Relaxed structures: Ti2Pt2NiCuAl2

In Ti2Pt2NiCuAl2, one Ni atom in 4 was replaced by Ga or Ag. All runs used one cell of 32 atoms, in which the atoms and the lattice relaxed.

Ti2Pt2NiCuAl2 (P-4m2), relaxed in N12 (VASP):
{"group": "P-4m2", "cell": {"a": 4.29, "c": 6.053}, "sites": [["Al", "2g", 0, 0.5, 0.7509], ["Cu", "1c", 0.5, 0.5, 0.5], ["Ni", "1a", 0, 0, 0], ["Pt", "1b", 0.5, 0.5, 0], ["Pt", "1d", 0, 0, 0.5], ["Ti", "2g", 0, 0.5, 0.2442]]}

Ti2Pt2NiCuAl2 (P-4m2), relaxed in r2SCAN+rVV10 (our DFT code):
{"group": "P-4m2", "cell": {"a": 4.298, "c": 6.058}, "sites": [["Al", "2g", 0, 0.5, 0.7507], ["Cu", "1c", 0.5, 0.5, 0.5], ["Ni", "1a", 0, 0, 0], ["Pt", "1b", 0.5, 0.5, 0], ["Pt", "1d", 0, 0, 0.5], ["Ti", "2g", 0, 0.5, 0.245]]}

Ga substituting for Ni in Ti2Pt2NiCuAl2 (P-4m2), 1 in 4, relaxed in r2SCAN (our DFT code):
{"group": "I-4m2", "cell": {"a": 8.662, "c": 12.17}, "sites": [["Al", "8i", 0, 0.2496, 0.3761], ["Al", "8i", 0, 0.2568, 0.8719], ["Cu", "8h", 0.2479, 0.2521, 0.75], ["Ga", "2a", 0, 0, 0], ["Ni", "2b", 0, 0, 0.5], ["Ni", "4f", 0, 0.5, 0.5067], ["Pt", "2c", 0, 0.5, 0.25], ["Pt", "2d", 0, 0.5, 0.75], ["Pt", "4e", 0, 0, 0.2495], ["Pt", "8g", 0.2491, 0.2491, 0], ["Ti", "8i", 0, 0.2476, 0.6211], ["Ti", "8i", 0, 0.2557, 0.1249]]}

Ga substituting for Ni in Ti2Pt2NiCuAl2 (P-4m2), 1 in 4, relaxed in PBEsol (our DFT code):
{"group": "I-4m2", "cell": {"a": 8.636, "c": 12.098}, "sites": [["Al", "8i", 0, 0.2498, 0.3761], ["Al", "8i", 0, 0.2571, 0.8718], ["Cu", "8h", 0.2479, 0.2521, 0.75], ["Ga", "2a", 0, 0, 0], ["Ni", "2b", 0, 0, 0.5], ["Ni", "4f", 0, 0.5, 0.5057], ["Pt", "2c", 0, 0.5, 0.25], ["Pt", "2d", 0, 0.5, 0.75], ["Pt", "4e", 0, 0, 0.2499], ["Pt", "8g", 0.2488, 0.2488, 0], ["Ti", "8i", 0, 0.2478, 0.621], ["Ti", "8i", 0, 0.2555, 0.1249]]}

Ga substituting for Ni in Ti2Pt2NiCuAl2 (P-4m2), 1 in 4, relaxed in N12 (VASP):
{"group": "I-4m2", "cell": {"a": 8.627, "c": 12.115}, "sites": [["Al", "8i", 0, 0.2509, 0.3766], ["Al", "8i", 0, 0.2562, 0.8714], ["Cu", "8h", 0.2485, 0.2515, 0.75], ["Ga", "2a", 0, 0, 0], ["Ni", "2b", 0, 0, 0.5], ["Ni", "4f", 0, 0.5, 0.5096], ["Pt", "2c", 0, 0.5, 0.25], ["Pt", "2d", 0, 0.5, 0.75], ["Pt", "4e", 0, 0, 0.2505], ["Pt", "8g", 0.249, 0.249, 0], ["Ti", "8i", 0, 0.2477, 0.6206], ["Ti", "8i", 0, 0.2559, 0.1243]]}

Ga substituting for Ni in Ti2Pt2NiCuAl2 (P-4m2), 1 in 4, relaxed in r2SCAN+rVV10 (our DFT code):
{"group": "I-4m2", "cell": {"a": 8.64, "c": 12.132}, "sites": [["Al", "8i", 0, 0.2496, 0.3761], ["Al", "8i", 0, 0.2567, 0.872], ["Cu", "8h", 0.2479, 0.2521, 0.75], ["Ga", "2a", 0, 0, 0], ["Ni", "2b", 0, 0, 0.5], ["Ni", "4f", 0, 0.5, 0.5062], ["Pt", "2c", 0, 0.5, 0.25], ["Pt", "2d", 0, 0.5, 0.75], ["Pt", "4e", 0, 0, 0.2496], ["Pt", "8g", 0.249, 0.249, 0], ["Ti", "8i", 0, 0.2477, 0.6212], ["Ti", "8i", 0, 0.2556, 0.1249]]}

Ga substituting for Ni in Ti2Pt2NiCuAl2 (P-4m2), 1 in 4, relaxed in HSE06 (our DFT code):
{"group": "I-4m2", "cell": {"a": 8.645, "c": 12.191}, "sites": [["Al", "8i", 0, 0.249, 0.3767], ["Al", "8i", 0, 0.2575, 0.8722], ["Cu", "8h", 0.2482, 0.2518, 0.75], ["Ga", "2a", 0, 0, 0], ["Ni", "2b", 0, 0, 0.5], ["Ni", "4f", 0, 0.5, 0.5075], ["Pt", "2c", 0, 0.5, 0.25], ["Pt", "2d", 0, 0.5, 0.75], ["Pt", "4e", 0, 0, 0.2482], ["Pt", "8g", 0.2484, 0.2484, 0], ["Ti", "8i", 0, 0.2473, 0.6209], ["Ti", "8i", 0, 0.2561, 0.1247]]}

Ag substituting for Ni in Ti2Pt2NiCuAl2 (P-4m2), 1 in 4, relaxed in r2SCAN (our DFT code):
{"group": "I-4m2", "cell": {"a": 8.671, "c": 12.193}, "sites": [["Ag", "2a", 0, 0, 0], ["Al", "8i", 0, 0.2481, 0.3765], ["Al", "8i", 0, 0.2551, 0.8722], ["Cu", "8h", 0.2475, 0.2525, 0.75], ["Ni", "2b", 0, 0, 0.5], ["Ni", "4f", 0, 0.5, 0.5066], ["Pt", "2c", 0, 0.5, 0.25], ["Pt", "2d", 0, 0.5, 0.75], ["Pt", "4e", 0, 0, 0.2512], ["Pt", "8g", 0.25, 0.25, 0], ["Ti", "8i", 0, 0.249, 0.6216], ["Ti", "8i", 0, 0.2594, 0.1258]]}

Ag substituting for Ni in Ti2Pt2NiCuAl2 (P-4m2), 1 in 4, relaxed in PBEsol (our DFT code):
{"group": "I-4m2", "cell": {"a": 8.635, "c": 12.143}, "sites": [["Ag", "2a", 0, 0, 0], ["Al", "8i", 0, 0.2483, 0.3764], ["Al", "8i", 0, 0.2548, 0.8724], ["Cu", "8h", 0.2474, 0.2526, 0.75], ["Ni", "2b", 0, 0, 0.5], ["Ni", "4f", 0, 0.5, 0.5072], ["Pt", "2c", 0, 0.5, 0.25], ["Pt", "2d", 0, 0.5, 0.75], ["Pt", "4e", 0, 0, 0.2508], ["Pt", "8g", 0.25, 0.25, 0.5], ["Ti", "8i", 0, 0.2489, 0.6217], ["Ti", "8i", 0, 0.2596, 0.1258]]}

Ag substituting for Ni in Ti2Pt2NiCuAl2 (P-4m2), 1 in 4, relaxed in N12 (VASP):
{"group": "I-4m2", "cell": {"a": 8.609, "c": 12.217}, "sites": [["Ag", "2a", 0, 0, 0], ["Al", "8i", 0, 0.2482, 0.3767], ["Al", "8i", 0, 0.2545, 0.8721], ["Cu", "8h", 0.2482, 0.2518, 0.75], ["Ni", "2b", 0, 0, 0.5], ["Ni", "4f", 0, 0.5, 0.5097], ["Pt", "2c", 0, 0.5, 0.25], ["Pt", "2d", 0, 0.5, 0.75], ["Pt", "4e", 0, 0, 0.2504], ["Pt", "8g", 0.2492, 0.2492, 0.5], ["Ti", "8i", 0, 0.2487, 0.6219], ["Ti", "8i", 0, 0.2611, 0.1249]]}

Ag substituting for Ni in Ti2Pt2NiCuAl2 (P-4m2), 1 in 4, relaxed in r2SCAN+rVV10 (our DFT code):
{"group": "I-4m2", "cell": {"a": 8.647, "c": 12.158}, "sites": [["Ag", "2a", 0, 0, 0], ["Al", "8i", 0, 0.2482, 0.3764], ["Al", "8i", 0, 0.2551, 0.8723], ["Cu", "8h", 0.2475, 0.2525, 0.75], ["Ni", "2b", 0, 0, 0.5], ["Ni", "4f", 0, 0.5, 0.5062], ["Pt", "2c", 0, 0.5, 0.25], ["Pt", "2d", 0, 0.5, 0.75], ["Pt", "4e", 0, 0, 0.2512], ["Pt", "8g", 0.2499, 0.2499, 0], ["Ti", "8i", 0, 0.249, 0.6217], ["Ti", "8i", 0, 0.2592, 0.1259]]}

Ag substituting for Ni in Ti2Pt2NiCuAl2 (P-4m2), 1 in 4, relaxed in HSE06 (our DFT code):
{"group": "I-4m2", "cell": {"a": 8.685, "c": 12.128}, "sites": [["Ag", "2a", 0, 0, 0], ["Al", "8i", 0, 0.248, 0.377], ["Al", "8i", 0, 0.2554, 0.8722], ["Cu", "8h", 0.2474, 0.2526, 0.75], ["Ni", "2b", 0, 0, 0.5], ["Ni", "4f", 0, 0.5, 0.5049], ["Pt", "2c", 0, 0.5, 0.25], ["Pt", "2d", 0, 0.5, 0.75], ["Pt", "4e", 0, 0, 0.2529], ["Pt", "8g", 0.249, 0.249, 0], ["Ti", "8i", 0, 0.2496, 0.6207], ["Ti", "8i", 0, 0.259, 0.1258]]}
